Relaxed structures: Mo3Sb7

In Mo3Sb7, one Sb atom in 28 (7-fold site) was replaced by As or Pb. All runs used one cell of 40 atoms, in which the atoms and the lattice relaxed.

Mo3Sb7 (Im-3m), relaxed in PBE (VASP):
{"group": "Im-3m", "cell": {"a": 9.659}, "sites": [["Mo", "12e", 0, 0, 0.3424], ["Sb", "12d", 0, 0.25, 0.5], ["Sb", "16f", 0.161, 0.161, 0.161]]}

As substituting for Sb (7-fold site) in Mo3Sb7 (Im-3m), 1 in 28, relaxed in PBE (VASP):
{"group": "R3m", "cell": {"a": 13.629, "c": 16.678}, "sites": [["As", "3a", 0, 0, 0.8456], ["Mo", "9b", 0.1044, 0.5522, 0.0519], ["Mo", "9b", 0.1108, 0.5554, 0.5515], ["Mo", "9b", 0.219, 0.438, 0.7802], ["Mo", "9b", 0.219, 0.438, 0.2814], ["Sb", "3a", 0, 0, 0.1607], ["Sb", "3a", 0, 0, 0.3384], ["Sb", "3a", 0, 0, 0.6694], ["Sb", "9b", 0.1059, 0.2118, 0.5541], ["Sb", "9b", 0.1071, 0.2141, 0.0528], ["Sb", "9b", 0.215, 0.1075, 0.9449], ["Sb", "9b", 0.2154, 0.1077, 0.4459], ["Sb", "18c", 0.0006, 0.25, 0.7506], ["Sb", "18c", 0.0836, 0.4152, 0.9157]]}

As substituting for Sb (7-fold site) in Mo3Sb7 (Im-3m), 1 in 28, relaxed in LDA (CP2K):
{"group": "R3m", "cell": {"a": 13.428, "c": 16.439}, "sites": [["As", "3a", 0, 0, 0.845], ["Mo", "9b", 0.1041, 0.552, 0.0517], ["Mo", "9b", 0.1108, 0.5554, 0.5514], ["Mo", "9b", 0.2189, 0.4377, 0.7802], ["Mo", "9b", 0.2189, 0.4379, 0.2816], ["Sb", "3a", 0, 0, 0.1614], ["Sb", "3a", 0, 0, 0.3378], ["Sb", "3a", 0, 0, 0.6706], ["Sb", "9b", 0.1062, 0.2124, 0.5542], ["Sb", "9b", 0.1073, 0.2146, 0.053], ["Sb", "9b", 0.2158, 0.1079, 0.9447], ["Sb", "9b", 0.2163, 0.1081, 0.4457], ["Sb", "18c", 0.0005, 0.2497, 0.7506], ["Sb", "18c", 0.0836, 0.4152, 0.9157]]}

Pb substituting for Sb (7-fold site) in Mo3Sb7 (Im-3m), 1 in 28, relaxed in PBE (VASP):
{"group": "R3m", "cell": {"a": 13.68, "c": 16.763}, "sites": [["Mo", "9b", 0.1047, 0.5524, 0.5517], ["Mo", "9b", 0.1059, 0.553, 0.0533], ["Mo", "9b", 0.2159, 0.4318, 0.7801], ["Mo", "9b", 0.2194, 0.4388, 0.28], ["Pb", "3a", 0, 0, 0.1686], ["Sb", "3a", 0, 0, 0.3488], ["Sb", "3a", 0, 0, 0.6612], ["Sb", "3a", 0, 0, 0.8388], ["Sb", "9b", 0.1056, 0.2112, 0.0532], ["Sb", "9b", 0.1066, 0.2132, 0.553], ["Sb", "9b", 0.2158, 0.1079, 0.9451], ["Sb", "9b", 0.2196, 0.1098, 0.4459], ["Sb", "18c", 0.0011, 0.2509, 0.2508], ["Sb", "18c", 0.0844, 0.4159, 0.4151]]}

Pb substituting for Sb (7-fold site) in Mo3Sb7 (Im-3m), 1 in 28, relaxed in LDA (CP2K):
{"group": "R3m", "cell": {"a": 13.476, "c": 16.504}, "sites": [["Mo", "9b", 0.0986, 0.5493, 0.5525], ["Mo", "9b", 0.1055, 0.5527, 0.0533], ["Mo", "9b", 0.2187, 0.4373, 0.7817], ["Mo", "9b", 0.2196, 0.4392, 0.2802], ["Pb", "3a", 0, 0, 0.8333], ["Sb", "3a", 0, 0, 0.1617], ["Sb", "3a", 0, 0, 0.338], ["Sb", "3a", 0, 0, 0.6541], ["Sb", "9b", 0.1084, 0.2168, 0.0548], ["Sb", "9b", 0.1098, 0.2196, 0.5545], ["Sb", "9b", 0.2117, 0.1058, 0.946], ["Sb", "9b", 0.2141, 0.107, 0.4467], ["Sb", "18c", 0.0023, 0.251, 0.2515], ["Sb", "18c", 0.084, 0.4158, 0.4158]]}
